Computed properties of MoRh3Zn2 (P4/mmm)

The starting structure is a calculated one from the Alexandria database (agm005783333).

Method
Our DFT code relaxed the cell in r2SCAN, with our DFT code's soft PAW datasets, plane waves to 500 eV, Gaussian smearing of 0.1 eV. That geometry also served for the hybrid HSE06 (our DFT code). A copy was also relaxed with PBEsol (our DFT code) and the machine-learned potential PET-OMAD-S.

Computing times, on virtual CPUs of a shared AMD EPYC server
Method | k-points | One run
r2SCAN (our DFT code) | 13×13×4 | 39 s on 1 CPU
r2SCAN (VASP) | 13×13×4 | not given
PBEsol (our DFT code) | 13×13×4 | 28 s on 1 CPU
r2SCAN+rVV10 (our DFT code) | 13×13×4 | 33 s on 1 CPU
HSE06 (our DFT code) | 12×12×4 | 76 s on 6 CPUs
HSEsol (our DFT code) | 12×12×4 | 44 s on 6 CPUs
PET-OMAD-S | n/a | under 1 s on 1 CPU
PBEsol+DMFT (w2dynamics) | 12×12×4 | not given
One run is the wall time to compute the 6-atom cell from scratch, at fixed geometry with those k-points, plus any analysis of its bands, orbitals and charges, which differs between methods. DMFT's k-points and times are for primitive cells, which can have fewer atoms, and one run covers its bands and all the iterations of its loop.

HSE06 tends to make a metal's bands too wide and its moments too large, so a GGA is often nearer to measurement. The density of states is a broadened average over interpolated bands, and can be 20% or more from the value at the Fermi level itself.

Structure
The crystal is tetragonal, P4/mmm (No. 123), with a = 2.846 Å, c = 10.155 Å. Its sites are Zn 2g (0, 0, 0.3419); Mo 1a (0, 0, 0); Rh 1d (1/2, 1/2, 1/2), 2h (1/2, 1/2, 0.1766).

Properties
Property | Method and value
Formation energy (eV/atom) | r2SCAN gives −0.358, PBEsol gives −0.329, PET-OMAD-S gives −0.327
Volume per atom (Å³) | r2SCAN gives 13.71, PBEsol gives 13.54, PET-OMAD-S gives 13.53
Bulk modulus (GPa) | PBEsol gives 226, PET-OMAD-S gives 210
Density of states at E_F (states/eV per atom) | r2SCAN gives 0.59, HSE06 gives 0.45, PBEsol gives 0.61
Shear modulus (GPa) | PBEsol gives 100, PET-OMAD-S gives 89
Debye temperature from elasticity (K) | PBEsol gives 423, PET-OMAD-S gives 399
Highest phonon at Γ (cm⁻¹) | PBEsol gives 252, PET-OMAD-S gives 240

It has no band gap in r2SCAN, and the states at the Fermi level are mainly Rh d and Mo d. It has none in HSE06 or HSEsol either. Dynamical mean-field theory (PBEsol+DMFT in w2dynamics; U = 3.2 eV and J = 0.53 eV on Mo d; U = 4.5 eV and J = 0.67 eV on Rh d) describes the paramagnet at 600 K. Such results depend on U and J. The paramagnet is a Fermi liquid. It has a mass enhancement of 1.1 and no large unscreened d moment.

Stability
At 0 K, PBEsol finds no imaginary vibration at the zone centre.